Relaxed structures: GaBrI2

Hydrostatic pressure was applied to GaBrI2. The atoms and the lattice relaxed at each pressure.

GaBrI2 (P-1), relaxed in rVV10 (our DFT code):
{"group": "P-1", "cell": {"a": 6.924, "b": 7.361, "c": 7.732, "alpha": 93.4, "beta": 114.13, "gamma": 117.86}, "sites": [["Br", "2i", 0.1457, 0.4144, 0.7588], ["Ga", "2i", 0.3867, 0.3502, 0.6539], ["I", "2i", 0.1843, 0.273, 0.2495], ["I", "2i", 0.4675, 0.0608, 0.7514]]}

GaBrI2 (P-1), relaxed in r2SCAN+D3(BJ) (our DFT code):
{"group": "P-1", "cell": {"a": 7.026, "b": 7.468, "c": 7.749, "alpha": 64.51, "beta": 65.55, "gamma": 62.43}, "sites": [["Br", "2i", 0.2599, 0.5829, 0.7526], ["Ga", "2i", 0.0344, 0.355, 0.3482], ["I", "2i", 0.0882, 0.7174, 0.2574], ["I", "2i", 0.3911, 0.0764, 0.2498]]}

GaBrI2 (P-1), relaxed in LDA (SIESTA):
{"group": "P-1", "cell": {"a": 6.784, "b": 7.096, "c": 7.508, "alpha": 92.79, "beta": 115.07, "gamma": 118.23}, "sites": [["Br", "2i", 0.1566, 0.4244, 0.7696], ["Ga", "2i", 0.3901, 0.3524, 0.6578], ["I", "2i", 0.172, 0.2725, 0.2466], ["I", "2i", 0.4564, 0.0449, 0.743]]}

GaBrI2 (P-1), at 2 GPa, relaxed in HSE06+D3 (VASP):
{"group": "P-1", "cell": {"a": 6.75, "b": 7.093, "c": 7.55, "alpha": 93.07, "beta": 114.77, "gamma": 118.12}, "sites": [["Br", "2i", 0.1492, 0.4134, 0.7598], ["Ga", "2i", 0.3905, 0.3507, 0.6545], ["I", "2i", 0.1789, 0.2688, 0.2499], ["I", "2i", 0.4736, 0.0579, 0.7506]]}

GaBrI2 (P-1), at 2 GPa, relaxed in rVV10 (our DFT code):
{"group": "P-1", "cell": {"a": 6.768, "b": 6.92, "c": 7.559, "alpha": 115.34, "beta": 92.01, "gamma": 118.44}, "sites": [["Br", "2i", 0.3796, 0.6385, 0.2288], ["Ga", "2i", 0.2654, 0.3123, 0.6576], ["I", "2i", 0.0839, 0.9843, 0.245], ["I", "2i", 0.2732, 0.7104, 0.7477]]}

GaBrI2 (P-1), at 2 GPa, relaxed in r2SCAN+D3(BJ) (our DFT code):
{"group": "P-1", "cell": {"a": 6.763, "b": 6.973, "c": 7.565, "alpha": 92.95, "beta": 115.1, "gamma": 118.59}, "sites": [["Br", "2i", 0.155, 0.4122, 0.7646], ["Ga", "2i", 0.3926, 0.3493, 0.6553], ["I", "2i", 0.1701, 0.2641, 0.2491], ["I", "2i", 0.477, 0.0517, 0.7494]]}

GaBrI2 (P-1), at 2 GPa, relaxed in LDA (GPAW):
{"group": "P-1", "cell": {"a": 6.618, "b": 6.718, "c": 7.318, "alpha": 114.86, "beta": 92.07, "gamma": 118.78}, "sites": [["Br", "2i", 0.3751, 0.6283, 0.2203], ["Ga", "2i", 0.2631, 0.3134, 0.6597], ["I", "2i", 0.0915, 0.9868, 0.2463], ["I", "2i", 0.2735, 0.7161, 0.7457]]}

GaBrI2 (P-1), at 4 GPa, relaxed in rVV10 (our DFT code):
{"group": "P-1", "cell": {"a": 6.68, "b": 6.682, "c": 7.302, "alpha": 113.95, "beta": 92.34, "gamma": 118.66}, "sites": [["Br", "2i", 0.3733, 0.624, 0.2198], ["Ga", "2i", 0.2644, 0.3185, 0.6596], ["I", "2i", 0.0949, 0.9847, 0.2434], ["I", "2i", 0.2701, 0.7241, 0.7442]]}

GaBrI2 (P-1), at 4 GPa, relaxed in LDA (GPAW):
{"group": "P-1", "cell": {"a": 6.48, "b": 6.538, "c": 7.046, "alpha": 92.86, "beta": 113.01, "gamma": 118.8}, "sites": [["Br", "2i", 0.3882, 0.6324, 0.7897], ["Ga", "2i", 0.3209, 0.2619, 0.6626], ["I", "2i", 0.0128, 0.8968, 0.7546], ["I", "2i", 0.2682, 0.729, 0.2588]]}

GaBrI2 (P-1), at 8 GPa, relaxed in HSE06+D3 (VASP):
{"group": "P-1", "cell": {"a": 6.398, "b": 6.482, "c": 6.94, "alpha": 92.74, "beta": 112.88, "gamma": 118.73}, "sites": [["Br", "2i", 0.3863, 0.6303, 0.7873], ["Ga", "2i", 0.3223, 0.2618, 0.6641], ["I", "2i", 0.0119, 0.8949, 0.7548], ["I", "2i", 0.2679, 0.7328, 0.2579]]}

GaBrI2 (P-1), at 8 GPa, relaxed in rVV10 (our DFT code):
{"group": "P-1", "cell": {"a": 6.366, "b": 6.565, "c": 6.866, "alpha": 94.44, "beta": 110.36, "gamma": 118.48}, "sites": [["Br", "2i", 0.4051, 0.6376, 0.7956], ["Ga", "2i", 0.3301, 0.2602, 0.6591], ["I", "2i", 0.0211, 0.8891, 0.7553], ["I", "2i", 0.2513, 0.7308, 0.2636]]}

GaBrI2 (P-1), at 8 GPa, relaxed in r2SCAN+D3(BJ) (our DFT code):
{"group": "P-1", "cell": {"a": 6.356, "b": 6.524, "c": 6.886, "alpha": 93.93, "beta": 111.27, "gamma": 118.63}, "sites": [["Br", "2i", 0.3962, 0.63, 0.7904], ["Ga", "2i", 0.3245, 0.2596, 0.658], ["I", "2i", 0.0185, 0.894, 0.7539], ["I", "2i", 0.2622, 0.7319, 0.2604]]}

GaBrI2 (P-1), at 8 GPa, relaxed in LDA (GPAW):
{"group": "P-1", "cell": {"a": 6.196, "b": 6.425, "c": 6.613, "alpha": 95.15, "beta": 109.37, "gamma": 118.42}, "sites": [["Br", "2i", 0.4153, 0.6451, 0.8054], ["Ga", "2i", 0.3331, 0.2585, 0.6655], ["I", "2i", 0.0165, 0.88, 0.7518], ["I", "2i", 0.2444, 0.7299, 0.2681]]}
